Relaxed structures: CaZn2P2

In CaZn2P2, every P atom was replaced by N, As or Sb. Each began in the structure of CaZn2P2, and the atoms and the lattice relaxed within its symmetry.

CaZn2N2 (P-3m1), relaxed in PBEsol (VASP):
{"group": "P-3m1", "cell": {"a": 3.429, "c": 5.955}, "sites": [["Ca", "1a", 0, 0, 0], ["N", "2d", "1/3", "2/3", 0.2599], ["Zn", "2d", "1/3", "2/3", 0.639]]}

CaZn2As2 (P-3m1), held on the lattice of CaZn2P2, relaxed in PBEsol (VASP):
{"group": "P-3m1", "cell": {"a": 3.988, "c": 6.735}, "sites": [["As", "2d", "1/3", "2/3", 0.2525], ["Ca", "1a", 0, 0, 0], ["Zn", "2d", "1/3", "2/3", 0.6286]]}
